Crystal record: SrZnF5 (C2/c)

The starting structure is a calculated one from the Alexandria database (agm005729068).

We optimised the atoms and lattice with plane-wave PBEsol in our DFT code, keeping the symmetry. For comparison we relaxed it with the hybrid HSE06 (our DFT code) and the machine-learned potential PET-MAD-S 1.6.

Computing times, on virtual CPUs of a shared Intel Xeon server
Method | k-points | One run
PBEsol (our DFT code) | 6×6×4 | 2.4 min on 1 CPU
MS-PBEl (VASP) | 6×6×4 | not given
r2SCAN (our DFT code) | 6×6×4 | 2.9 min on 1 CPU
HSE06 (our DFT code) | 6×6×4 | 2.4 min on 6 CPUs
PET-MAD-S 1.6 | n/a | under 1 s on 1 CPU
One run is the wall time to compute the 14-atom cell from scratch, at fixed geometry with those k-points, plus any analysis of its bands, orbitals and charges, which differs between methods.

HSE06 tends to make a metal's bands too wide and its moments too large, so a GGA is often nearer to measurement. The density of states is a broadened average over interpolated bands, and can be 20% or more from the value at the Fermi level itself.

The crystal is monoclinic (C2/c). Its primitive cell in extended XYZ format, in Å:
14
Lattice="4.644 -3.2786 -0.0139 4.644 3.2786 -0.0139 -3.4221 0 7.2459" pbc="T T T"
F 3.789 -2.844 1.798
F 2.077 2.844 5.421
F 1.384 -1.343 7.054
F 4.482 1.343 0.164
F 2.771 -1.343 3.787
F 3.095 1.343 3.431
F -0.052 0.095 4.418
F 5.918 -0.095 2.8
F 4.207 0.095 6.423
F 1.659 -0.095 0.796
Zn 0 0 0
Zn -1.711 0 3.623
Sr 3.789 -0.321 1.798
Sr 2.077 0.321 5.421

At 0 K, PBEsol finds no imaginary vibration at the zone centre.

Property | Method and value
Formation energy (eV/atom) | PBEsol gives −2.624, HSE06 gives −2.610, PET-MAD-S 1.6 gives −2.878
Volume per atom (Å³) | PBEsol gives 15.74, HSE06 gives 16.11, PET-MAD-S 1.6 gives 15.73
Bulk modulus (GPa) | PBEsol gives 62, PET-MAD-S 1.6 gives 59
Density of states within 0.4 eV of E_F (states/eV per atom) | PBEsol gives 0.77, HSE06 gives 0.36

It has no band gap in PBEsol, and the states at the Fermi level are mainly F p and Zn d. It has none in HSE06 either. Local-orbital optB88-vdW in the program SIESTA disagrees on the density of states within 0.4 eV of E_F, giving 1.06 states/eV per atom.